Relaxed structures: Na2MoO4

In Na2MoO4, a fraction x of the Mo atoms was replaced by W. Every composition used one cell of 14 atoms with 2 of these sites, and the atoms and the lattice relaxed.

Na2MoO4 (Fd-3m), relaxed in WC (Quantum ESPRESSO):
{"group": "Fd-3m", "origin": 2, "cell": {"a": 9.125}, "sites": [["Mo", "8a", 0.125, 0.125, 0.125], ["Na", "16d", 0, 0, 0.5], ["O", "32e", 0.0125, 0.0125, 0.2375]]}

Na4MoWO8 (F-43m), relaxed in PBEsol (VASP):
{"group": "F-43m", "cell": {"a": 9.106}, "sites": [["Mo", "4c", 0.25, 0.25, 0.25], ["Na", "16e", 0.1252, 0.1252, 0.8748], ["O", "16e", 0.1138, 0.1138, 0.6138], ["O", "16e", 0.1373, 0.1373, 0.1373], ["W", "4b", 0, 0, 0.5]]}

Na4MoWO8 (F-43m), relaxed in WC (Quantum ESPRESSO):
{"group": "F-43m", "cell": {"a": 9.141}, "sites": [["Mo", "4c", 0.25, 0.25, 0.25], ["Na", "16e", 0.1252, 0.1252, 0.8748], ["O", "16e", 0.1135, 0.1135, 0.6135], ["O", "16e", 0.1377, 0.1377, 0.1377], ["W", "4b", 0, 0, 0.5]]}

Na4MoWO8 (F-43m), relaxed in LAK (VASP):
{"group": "F-43m", "cell": {"a": 9.049}, "sites": [["Mo", "4c", 0.25, 0.25, 0.25], ["Na", "16e", 0.1251, 0.1251, 0.8749], ["O", "16e", 0.1148, 0.1148, 0.6148], ["O", "16e", 0.1363, 0.1363, 0.1363], ["W", "4b", 0, 0, 0.5]]}

Na2WO4 (Fd-3m), relaxed in WC (Quantum ESPRESSO):
{"group": "Fd-3m", "origin": 2, "cell": {"a": 9.156}, "sites": [["Na", "16d", 0, 0, 0.5], ["O", "32e", 0.0117, 0.0117, 0.2383], ["W", "8a", 0.125, 0.125, 0.125]]}

Na2WO4 (Fd-3m), relaxed in LAK (VASP):
{"group": "Fd-3m", "origin": 2, "cell": {"a": 9.065}, "sites": [["Na", "16d", 0, 0, 0.5], ["O", "32e", 0.0104, 0.0104, 0.2396], ["W", "8a", 0.125, 0.125, 0.125]]}
